Crystal record: Co2Cu3Pd3 (Pmmn)

This crystal was modelled from CoPt3 (I4/mmm) by replacing Pt by Ni, then replacing Ni by Cu, then making a 2 + 2 superlattice of Cu and Pd (100) planes. The last r2SCAN run on this cell left a force of 0.12 eV/Å and a stress of 1.1 GPa, so it isn't at rest in the electronic state that this run found.

Method
Our DFT code relaxed the cell in r2SCAN, with our DFT code's soft PAW datasets, plane waves to 500 eV, Gaussian smearing of 0.1 eV. A copy was also relaxed with the hybrid HSE06 (our DFT code).

Computing times, on virtual CPUs of a shared AMD EPYC server
Method | k-points | One run
r2SCAN (our DFT code) | 9×5×4 | 5.4 min on 2 CPUs
r2SCAN (VASP) | 9×5×4 | not given
r2SCAN (our DFT code, second run) | 9×5×4 | 98 s on 2 CPUs
HISS (our DFT code) | 9×5×4 | 2.5 min on 16 CPUs
HSE06 (our DFT code) | 9×5×4 | 2 min on 16 CPUs
PBEsol+DMFT (w2dynamics) | 10×6×4 | not given
One run is the wall time to compute the 16-atom cell from scratch, at fixed geometry with those k-points, plus any analysis of its bands, orbitals and charges, which differs between methods. DMFT's k-points and times are for primitive cells, which can have fewer atoms, and one run covers its bands and all the iterations of its loop.

r2SCAN tends to overstate a metal's moments. HSE06 tends to make a metal's bands too wide and its moments too large, so a GGA is often nearer to measurement. The density of states is a broadened average over interpolated bands, and can be 20% or more from the value at the Fermi level itself. Bulk Co2Cu3Pd3 (2 + 2 superlattice) was computed with parallel spins. At its relaxed geometry under PBEsol, the lower of two antiparallel starts ends about 50 meV per magnetic atom higher, and no other order was tried.

Structure
The crystal is orthorhombic (Pmmn). Its primitive cell in fractional coordinates:
a, b, c = 3.827, 7.66, 7.042 Å; α, β, γ = 90°, 90°, 90°
Co 0 0 0.0017
Co 0 0 0.4941
Co 0.5 0.5 0.2559
Co 0.5 0.5 0.7483
Pd 0 0.5 0.0168
Pd 0.5 0 0.7332
Pd 0.5 0.2406 0.0163
Pd 0 0.7406 0.7337
Pd 0.5 0.7594 0.0163
Pd 0 0.2594 0.7337
Cu 0 0.5 0.4812
Cu 0.5 0 0.2688
Cu 0.5 0.2582 0.487
Cu 0 0.7582 0.263
Cu 0.5 0.7418 0.487
Cu 0 0.2418 0.263

Properties
Formation energy (eV/atom): r2SCAN gives 0.024, HSE06 gives −0.192
Spin moment per atom (μB): r2SCAN gives 0.58, HSE06 gives 0.61
Volume per atom (Å³): r2SCAN gives 12.90, HSE06 gives 13.46
Density of states within 0.4 eV of E_F (states/eV per atom): r2SCAN gives 0.59, HSE06 gives 0.31

It has no band gap in r2SCAN, and the states at the Fermi level are mainly Co d and Pd d. It has none in HISS or HSE06 either. In VASP, r2SCAN gives a density of states within 0.4 eV of E_F of 0.52 states/eV per atom. PBEsol in our DFT code disagrees on the density of states within 0.4 eV of E_F, giving 1.10 states/eV per atom. Dynamical mean-field theory (PBEsol+DMFT in w2dynamics; U = 7.3 eV and J = 0.88 eV on Co d; U = 5.1 eV and J = 0.7 eV on Pd d) describes the paramagnet at 600 K. Such results depend on U and J. The paramagnet is a bad metal, in which d electrons of Co scatter too strongly to form quasiparticles, so it has no mass enhancement. It has unscreened d moments of up to 1.9 μB.

Stability
At 0 K, the machine-learned potential MACE-MPA-0 finds no imaginary vibration in a supercell of 32 atoms. In r2SCAN it is unstable against its elements.